Crystal record: Zr2Nb2C3 (R-3m)

The starting structure is that of Nb4C3 (R-3m), with half of the Nb replaced by Zr in one ordered arrangement.

Method
The geometry is from r2SCAN (our DFT code, 500 eV cutoff) under symmetry constraints. Single-point runs followed with the hybrid HSE06 (our DFT code). Values from PBEsol (our DFT code) and the machine-learned potential MACE-MPA-0 follow a separate relaxation.

Computing times, on virtual CPUs of a shared AMD EPYC server
Method | k-points | One run
r2SCAN (our DFT code) | 14×14×14 | 94 s on 1 CPU
r2SCAN (VASP) | 14×14×14 | not given
PBEsol (our DFT code) | 14×14×14 | 59 s on 1 CPU
r2SCAN (our DFT code, second run) | 14×14×14 | 76 s on 2 CPUs
OFR2 (VASP) | 14×14×14 | not given
v2-sregTM (VASP) | 14×14×14 | not given
HSE06 (our DFT code) | 13×13×13 | 53 s on 16 CPUs
MACE-MPA-0 | n/a | under 1 s on 1 CPU
One run is the wall time to compute the 7-atom cell from scratch, at fixed geometry with those k-points, plus any analysis of its bands, orbitals and charges, which differs between methods.

The formation energy's elemental references include diamond-cubic C. HSE06 tends to make a metal's bands too wide and its moments too large, so a GGA is often nearer to measurement. The density of states is a broadened average over interpolated bands, and can be 20% or more from the value at the Fermi level itself.

Structure
The crystal is trigonal, R-3m (No. 166, hexagonal axes), with a = 3.225 Å, c = 31.659 Å. Its sites are C 6c (0, 0, 0.2524), 3a (0, 0, 0); Zr 6c (0, 0, 0.1221); Nb 6c (0, 0, 0.3744).

Properties
Property | r2SCAN | HSE06 | PBEsol | MACE-MPA-0
Formation energy (eV/atom) | −0.739 | n/a | −0.676 | −0.637
Volume per atom (Å³) | 13.58 | n/a | 13.25 | 13.75
Bulk modulus (GPa) | n/a | n/a | 204 | 197
Density of states at E_F (states/eV per atom) | 0.48 | 0.31 | 0.59 | n/a
Shear modulus (GPa) | n/a | n/a | 91 | 87
Debye temperature from elasticity (K) | n/a | n/a | 497 | 490
Highest phonon at Γ (cm⁻¹) | n/a | n/a | 655 | 621

It has no band gap in r2SCAN, and the states at the Fermi level are mainly Zr d and Nb d. It has none in HSE06 either.

Stability
At 0 K, PBEsol finds no imaginary vibration at the zone centre.